Relaxed structures: FeCoAl2

In FeCoAl2, every Fe atom was replaced by Li, Ti or Ru. Each began in the structure of FeCoAl2, and the atoms and the lattice relaxed within its symmetry.

TiCoAl2 (Fm-3m), held on the lattice of FeCoAl2, spin-polarized, relaxed in PBE:
{"group": "Fm-3m", "cell": {"a": 5.718}, "sites": [["Al", "8c", 0.25, 0.25, 0.25], ["Co", "4a", 0, 0, 0], ["Ti", "4b", 0, 0, 0.5]]}
